Relaxed structures: TiMn2Sb

In TiMn2Sb, one Sb atom in 8 was replaced by Ge, Pb or Bi. All runs used one cell of 32 atoms, in which the atoms and the lattice relaxed.

Ge substituting for Sb in TiMn2Sb (Fm-3m), 1 in 8, spin-polarized, relaxed in PBEsol:
{"group": "Fm-3m", "cell": {"a": 11.945}, "sites": [["Ge", "4b", 0, 0, 0.5], ["Mn", "32f", 0.1224, 0.1224, 0.3776], ["Mn", "32f", 0.1254, 0.1254, 0.1254], ["Sb", "4a", 0, 0, 0], ["Sb", "24d", 0, 0.25, 0.25], ["Ti", "8c", 0.25, 0.25, 0.25], ["Ti", "24e", 0, 0, 0.2523]]}

Pb substituting for Sb in TiMn2Sb (Fm-3m), 1 in 8, spin-polarized, relaxed in PBEsol:
{"group": "Fm-3m", "cell": {"a": 12.025}, "sites": [["Mn", "32f", 0.1249, 0.1249, 0.1249], ["Mn", "32f", 0.127, 0.127, 0.373], ["Pb", "4b", 0, 0, 0.5], ["Sb", "4a", 0, 0, 0], ["Sb", "24d", 0, 0.25, 0.25], ["Ti", "8c", 0.25, 0.25, 0.25], ["Ti", "24e", 0, 0, 0.2494]]}

Bi substituting for Sb in TiMn2Sb (Fm-3m), 1 in 8, spin-polarized, relaxed in PBEsol:
{"group": "Fm-3m", "cell": {"a": 12.021}, "sites": [["Bi", "4b", 0, 0, 0.5], ["Mn", "32f", 0.1248, 0.1248, 0.1248], ["Mn", "32f", 0.1267, 0.1267, 0.3733], ["Sb", "4a", 0, 0, 0], ["Sb", "24d", 0, 0.25, 0.25], ["Ti", "8c", 0.25, 0.25, 0.25], ["Ti", "24e", 0, 0, 0.2487]]}
